Relaxed structures: Hf3Zr2S5Te5

The amount of I in Hf3Zr2S5Te5 was varied, by putting it in place of one Te atom (site 3 of 5) in cells of 45 and 15 atoms. In each cell the atoms and the lattice relaxed.

I substituting for Te (site 3 of 5) in Hf3Zr2S5Te5 (P3m1), 6.67% I, relaxed in PBE+D3(BJ) (VASP):
{"group": "P31m", "cell": {"a": 6.473, "c": 31.196}, "sites": [["Hf", "3c", 0, 0.6495, 0.3831], ["Hf", "3c", 0, 0.6667, 0.8041], ["Hf", "3c", 0, 0.667, 0.6047], ["I", "1a", 0, 0, 0.4438], ["S", "1a", 0, 0, 0.0505], ["S", "1a", 0, 0, 0.2499], ["S", "1a", 0, 0, 0.8487], ["S", "2b", "1/3", "2/3", 0.0505], ["S", "2b", "1/3", "2/3", 0.25], ["S", "2b", "1/3", "2/3", 0.8487], ["S", "3c", 0, 0.3243, 0.3409], ["S", "3c", 0, 0.3333, 0.7592], ["Te", "1a", 0, 0, 0.6643], ["Te", "2b", "1/3", "2/3", 0.4453], ["Te", "2b", "1/3", "2/3", 0.6642], ["Te", "3c", 0, 0.3333, 0.1449], ["Te", "3c", 0, "1/3", 0.9452], ["Te", "3c", 0, 0.3341, 0.545], ["Zr", "3c", 0, 0.6666, 0.2072], ["Zr", "3c", 0, 0.6667, 0.0075]]}

I substituting for Te (site 3 of 5) in Hf3Zr2S5Te5 (P3m1), 20% I, relaxed in PBE+D3(BJ) (VASP):
15
Lattice="3.726 0 0 -1.863 3.2268 0 0 0 31.3766" pbc="T T T"
Zr 0 0 0.232
S 0 2.151 1.581
Te 1.863 1.076 4.518
Zr 0 0 6.47
S 0 2.151 7.813
S 1.863 1.076 10.628
Hf 0 0 11.947
I 0 2.151 13.942
Te 1.863 1.076 17.166
Hf 0 0 19.04
Te 0 2.151 20.894
S 1.863 1.076 23.845
Hf 0 0 25.252
S 0 2.151 26.65
Te 1.863 1.076 29.658
